Crystal record: Ba2GdHg10Zn (Immm)

The starting structure is that of Ba3Hg10Cd (Immm), with the Ba on one of its sites replaced by Gd, and Cd replaced by Zn.

Method
VASP relaxed the atoms and the lattice in PBE+U, with PBE PAW potentials (Zn, Ba_sv_GW, Gd, Hg), a 520 eV cutoff, Gaussian smearing of 0.1 eV, U = 6 eV on Gd f and 6×6×2 k-points along the computed cell's own vectors. The spins are collinear and spin–orbit coupling is left out, so no moment has an orbital part. An atom's moment is the part within a sphere round it, so the atoms' moments needn't add up to the cell's. In a test, a search of spin orders like the one below ended with antiparallel spins for three in four known antiferromagnets, and with parallel ones for seven in eight ferromagnets.

Computing times, on virtual CPUs of a shared server
Method | k-points | Work | Runs | Total CPU time
PBE+U (VASP) | 6×6×2 | 1 cell of 28 atoms, relaxed | 14 | 73 h
A total includes any relaxation, mostly from another method's geometry, and further runs for band edges, spin states, other properties or references, whose cells and meshes can differ.

A machine-learned potential finds that the relaxed structure, once disturbed, distorts and gains about 6 meV per atom or more. The PBE+U formation energy is against the pure elements, each relaxed by the same method, and has no fitted corrections. In a test on known compounds, such values lay typically 0.05 eV per atom from measured enthalpies, and over 0.18 in one case of ten. It doesn't show whether the crystal is stable against other compounds.

Structure
The crystal is orthorhombic (Immm). Its 28-atom cell in extended XYZ format, in Å:
28
Lattice="4.8984 0 0 -2.4492 5.6639 7.0426 0 -11.3279 14.0852" pbc="T T T"
Zn 2.449 0 7.043
Zn 0 -5.664 14.085
Ba 0 0 10.115
Ba 0 0 3.97
Ba 2.449 -5.664 17.158
Ba 2.449 -5.664 11.013
Gd 0 0 0
Gd 2.449 -5.664 7.043
Hg 2.449 -2.431 5.071
Hg 2.449 2.431 9.014
Hg 2.449 -2.431 9.014
Hg 2.449 2.431 5.071
Hg 0 4.165 8.763
Hg 0 -4.165 5.322
Hg 2.449 -1.499 12.364
Hg 2.449 -9.829 15.806
Hg 0 1.615 7.043
Hg 0 -1.615 7.043
Hg 0 -8.095 12.114
Hg 0 -3.233 16.057
Hg 0 -8.095 16.057
Hg 0 -3.233 12.114
Hg 2.449 -1.499 15.806
Hg 2.449 -9.829 12.364
Hg 0 4.165 5.322
Hg 0 -4.165 8.763
Hg 2.449 -4.049 14.085
Hg 2.449 -7.279 14.085

Spin moments in μB, in the same order of atoms:
PBE+U: 0.00 0.00 −0.01 0.01 0.01 −0.01 7.07 −7.07 −0.01 0.01 −0.01 0.01 0.02 −0.02 −0.02 0.02 0.00 0.00 0.01 −0.01 0.01 −0.01 −0.02 0.02 0.02 −0.02 0.00 0.00

Results
Net spin moment of the 28-atom cell: PBE+U gives 0.00 μB
Formation energy: PBE+U gives −0.275 eV/atom
Volume: PBE+U gives 27.91 Å³ per atom

In PBE+U the state given has antiparallel spins that cancel, and no gap or one of under 0.1 eV. Its spins started with sizes of 7 μB on Gd. The cell was doubled to hold this order. The crystal was first relaxed from a start with parallel spins, and two other patterns of signs were then tried at that geometry. The lower lay 8 meV per atom of Gd below the first state, so it was relaxed in its turn and is the one given. The first had parallel spins, with a net moment of 15.86 μB for this cell. So small a difference leaves the true order open. The relaxation kept the symmetry of the atoms and their starting spins. Any distortions of under 0.02 Å were then averaged out.